Trigonal Cs4HfPbCl12 from first principles

Cs4HfPbCl12 was modelled from Cs4HfSnCl12 (R-3m; itself made from Cs2SnI6 by substitution) by replacing Sn by Pb.

How was it computed?
PBEsol: plane-wave DFT (Quantum ESPRESSO), gave the structure
HSE06@PBE: hybrid DFT (GPAW), at the PBEsol geometry
PET-OMat-S: machine-learned potential, relaxed for itself

Computing times, on virtual CPUs of a shared server
Method | k-points | One run
PBEsol (Quantum ESPRESSO) | 4×4×4 | not given
rSCAN (GPAW) | 4×4×4 | 24 min on 8 CPUs
HSE06@PBE (GPAW) | 2×2×2 | 5.2 min on 6 CPUs
PET-OMat-S | n/a | under 1 s on 1 CPU
One run is the wall time to compute the 18-atom cell from scratch, at fixed geometry with those k-points, plus any analysis of its bands, orbitals and charges, which differs between methods.

Spin-orbit coupling is left out of the properties listed below, though the crystal holds Pb.

What does the calculation predict?
Property | Method and value
Band gap (eV) | PBEsol gives 1.65, HSE06@PBE gives 2.87
Formation energy (eV/atom) | PBEsol gives −1.770, PET-OMat-S gives −1.887
Volume per atom (Å³) | PBEsol gives 31.08, PET-OMat-S gives 35.00
Bulk modulus (GPa) | PET-OMat-S gives 7
Highest TO phonon at Γ (cm⁻¹) | PET-OMat-S gives 313

In PBEsol the gap is direct; the valence edge is mainly Cl p; the conduction edge is mainly Cl p and Pb s.

What is known of its stability?
At 0 K, local-orbital PBE in the program CP2K finds no imaginary vibration at the zone centre.

Where are the atoms?
data_Cs4HfPbCl12
_symmetry_space_group_name_H-M 'R-3m'
_symmetry_Int_Tables_number 166
_cell_length_a 7.343
_cell_length_b 7.343
_cell_length_c 35.945
_cell_angle_alpha 90
_cell_angle_beta 90
_cell_angle_gamma 120
loop_
_atom_site_label
_atom_site_fract_x
_atom_site_fract_y
_atom_site_fract_z
Cl1 0.3144 0.1572 0.0393
Cl2 0.0077 0.5039 0.1258
Pb1 0 0 0.5
Cs1 0 0 0.3747
Cs2 0 0 0.1248
Hf1 0 0 0

Hf has 6 Cl at 2.45 Å; Pb has 6 Cl at 2.54 Å.